Relaxed structures: InGaCdO4

In InGaCdO4, a fraction x of the Cd atoms was replaced by Mg. Every composition used one cell of 14 atoms with 2 of these sites, and the atoms and the lattice relaxed.

InGaCdO4 (Cm), relaxed in PBEsol (VASP):
{"group": "Cm", "cell": {"a": 5.859, "b": 3.383, "c": 9.244, "beta": 102.18}, "sites": [["Cd", "2a", 0.2776, 0.5, 0.3325], ["Ga", "2a", 0.2159, 0, 0.6472], ["In", "2a", 0.4912, 0.5, 0.9742], ["O", "2a", 0.1448, 0, 0.4343], ["O", "2a", 0.1976, 0.5, 0.0933], ["O", "2a", 0.2882, 0, 0.8649], ["O", "2a", 0.3847, 0.5, 0.6536]]}
